BaSnTeO6 (P-6c2)

This crystal was derived from BaGeTeO6 (P-6c2) by replacing Ge by Sn.

Structure relaxed by r2SCAN in our DFT code. Also run on that structure: G0W0@HSE06 (VASP). Relaxed separately: PBEsol (our DFT code) and the machine-learned potential SevenNet-l3i5.

Computing times, on virtual CPUs of a shared AMD EPYC server
Method | k-points | One run
r2SCAN (our DFT code) | 5×5×2 | 67 s on 1 CPU
PBEsol (our DFT code) | 5×5×2 | 45 s on 1 CPU
r2SCAN+D3(BJ)-ATM (our DFT code) | 5×5×2 | 33 s on 1 CPU
DD-r2SCANH (VASP) | 3×3×1 | not given
HSE06 (VASP) | 4×4×2 | not given
G0W0@HSE06 (VASP) | 3×3×1 | not given
evGW0@r2SCAN (VASP) | 3×3×1 | not given
SevenNet-l3i5 | n/a | under 1 s on 1 CPU
One run is the wall time to compute the 18-atom cell from scratch, at fixed geometry with those k-points, plus any analysis of its bands, orbitals and charges, which differs between methods. One run of DD-r2SCANH (VASP) leaves out the run for its permittivity. Semilocal runs correct the energies, forces and stresses of HSE06 (VASP) for a coarse k-mesh, and a single run's time leaves them out.

The G0W0@HSE06 gap is rough, as its basis and k-mesh aren't fully converged. Spin-orbit coupling is left out of the properties listed below, though the crystal holds Te.

Hexagonal, P-6c2 (No. 188), with a = 5.349 Å, c = 11.545 Å
O 12l (0.3920, 0.0184, 0.0964)
Sn 2c (1/3, 2/3, 0)
Te 2e (2/3, 1/3, 0)
Ba 2b (0, 0, 1/4)

Ba has 6 O at 2.71 Å; Sn has 6 O at 2.07 Å; Te has 6 O at 1.94 Å.

Property | r2SCAN | G0W0@HSE06 | PBEsol | SevenNet-l3i5
Band gap (eV) | 3.42 | 5.59 | 2.72 | n/a
Formation energy (eV/atom) | −1.958 | n/a | −1.853 | −1.792
Volume per atom (Å³) | 15.89 | n/a | 15.79 | 16.55
Mean static permittivity | 8.7 | n/a | 9.5 | n/a
Bulk modulus (GPa) | n/a | n/a | 90 | 80
Harmonic-mean electron mass (m_e) | 0.467 | n/a | 0.464 | n/a
Harmonic-mean hole mass (m_e) | 1.98 | n/a | 1.93 | n/a
Mean electronic permittivity | 3.23 | n/a | 3.53 | n/a
Shear modulus (GPa) | n/a | n/a | 37 | 34

In r2SCAN the gap is indirect; the valence edge is mainly O p. The self-consistent evGW0@r2SCAN in the program VASP gives a band gap of 5.37 eV.

At 0 K, r2SCAN finds no imaginary vibration at the zone centre.